Relaxed structures: ThRu2B2

The amount of Fe in ThRu2B2 was varied, by putting it in place of one Ru atom in cells of 20 and 10 atoms. In each cell the atoms and the lattice relaxed.

Fe substituting for Ru in ThRu2B2 (Fddd), 12.5% Fe, relaxed in r2SCAN:
20
Lattice="6.4519 -0.0611 0 -0.0431 4.4907 -5.0344 -0.0431 4.4907 5.0344" pbc="T T T"
Th -0.043 4.491 -5.019
Fe 3.183 4.46 -3.665
B 1.642 3.918 -2.55
B 4.724 5.002 -2.55
Ru -0.043 4.491 -1.42
Ru 1.584 2.241 -1.147
Ru 4.782 6.679 -1.147
B 6.407 2.805 -0.012
Th 3.183 4.46 -0.016
B -0.042 6.116 -0.012
B 3.123 1.559 0.08
B 3.243 7.361 0.08
Ru 4.791 2.151 1.139
Ru 1.574 6.769 1.139
Ru -0.043 4.491 1.369
Th 1.629 2.239 2.512
B 4.774 3.817 2.5
B 1.592 5.103 2.5
Th 4.736 6.681 2.512
Ru 3.183 4.46 3.705

Fe substituting for Ru in ThRu2B2 (Fddd), 12.5% Fe, relaxed in PBEsol:
20
Lattice="6.3934 -0.0628 0 -0.0442 4.4632 -5.0042 -0.0442 4.4632 5.0042" pbc="T T T"
Th -0.044 4.463 -4.986
Fe 3.153 4.432 -3.647
B 1.627 3.897 -2.53
B 4.678 4.967 -2.53
Ru -0.044 4.463 -1.407
Ru 1.567 2.225 -1.15
Ru 4.738 6.638 -1.15
B 6.35 2.78 -0.012
Th 3.153 4.432 -0.011
B -0.045 6.083 -0.012
B 3.086 1.555 0.082
B 3.219 7.309 0.082
Ru 4.747 2.136 1.134
Ru 1.558 6.728 1.134
Ru -0.044 4.463 1.356
Th 1.614 2.223 2.496
B 4.723 3.8 2.481
B 1.582 5.064 2.481
Th 4.691 6.64 2.496
Ru 3.153 4.432 3.692

Fe substituting for Ru in ThRu2B2 (Fddd), 25% Fe, relaxed in r2SCAN:
10
Lattice="3.0848 4.4071 0 -3.282 4.5459 0 3.1834 -0.0694 5.0249" pbc="T T T"
Th 3.085 4.407 0.008
B 0.025 2.91 0.078
B -0.222 6.043 0.078
Ru 1.444 6.68 1.132
Fe -0.099 4.476 1.355
Th 1.542 2.204 2.505
B 1.446 5.018 2.454
B 1.441 8.342 2.454
Ru 3.085 4.407 3.659
Ru 1.444 6.68 3.863

Fe substituting for Ru in ThRu2B2 (Fddd), 25% Fe, relaxed in PBEsol:
10
Lattice="3.0538 4.3805 0 -3.2519 4.5205 0 3.1528 -0.07 4.9951" pbc="T T T"
Th 3.054 4.38 0.015
B 0.036 2.889 0.081
B -0.234 6.012 0.081
Ru 1.428 6.641 1.122
Fe -0.099 4.45 1.344
B 1.434 4.984 2.441
B 1.422 8.298 2.441
Th 1.527 2.19 2.488
Ru 3.054 4.38 3.644
Ru 1.428 6.641 3.826
